Crystal record: ZnIn2TeSe3 (Cm)

ZnIn2TeSe3 was derived from ZnIn2Se4 (I-4) by rearranging the Zn and In atoms into a pattern of space group Aem2, then relaxing it anew from a structure of space group I-42m, then replacing 25% of the Se by Te in an ordered pattern.

VASP relaxed the cell in r2SCAN, with PBE PAW potentials (Zn, Se, In_d, Te), a 450 eV cutoff, Gaussian smearing of 0.02 eV. That geometry also served for the hybrid HSE06@PBE (GPAW). A copy was also relaxed with PBEsol (VASP).

Computing times, on virtual CPUs of a shared server
Method | k-points | One run
r2SCAN (VASP) | 6×6×6 | not given
r2SCAN (GPAW) | 6×6×6 | 6.1 min on 8 CPUs
PBEsol (VASP) | 6×6×6 | not given
HSE06@PBE (GPAW) | 3×3×3 | 2.8 min on 2 CPUs
One run is the wall time to compute the 7-atom cell from scratch, at fixed geometry with those k-points, plus any analysis of its bands, orbitals and charges, which differs between methods.

Spin-orbit coupling is left out of the properties listed below, though the crystal holds Te.

data_ZnIn2TeSe3
_symmetry_space_group_name_H-M 'Cm'
_symmetry_Int_Tables_number 8
_cell_length_a 8.289
_cell_length_b 8.477
_cell_length_c 7.102
_cell_angle_alpha 90
_cell_angle_beta 124.6
_cell_angle_gamma 90
loop_
_atom_site_label
_atom_site_fract_x
_atom_site_fract_y
_atom_site_fract_z
Zn1 0.4868 0 0.9926
Te1 0.8731 0 0.2059
Se1 0.3872 0.253 0.7793
Se2 0.3584 0 0.2323
In1 0.0036 0.2558 0.5054

Property | Method and value
Band gap (eV) | r2SCAN gives 1.10, HSE06@PBE gives 1.39, PBEsol gives 0.59
Formation energy (eV/atom) | r2SCAN gives −0.682, PBEsol gives −0.491
Volume per atom (Å³) | r2SCAN gives 29.34, PBEsol gives 28.30
Harmonic-mean electron mass (m_e) | r2SCAN gives 0.137, PBEsol gives 0.091

In r2SCAN the gap is direct; the valence edge is mainly Se p and Te p; the conduction edge is mainly In s and Se p.

At 0 K, the machine-learned potential PET-OMat-S finds no imaginary vibration in a supercell of 56 atoms. Its r2SCAN energy of mixing from ZnIn2Se4 and ZnIn2Te4 in the I-42m structure is +8 meV/atom.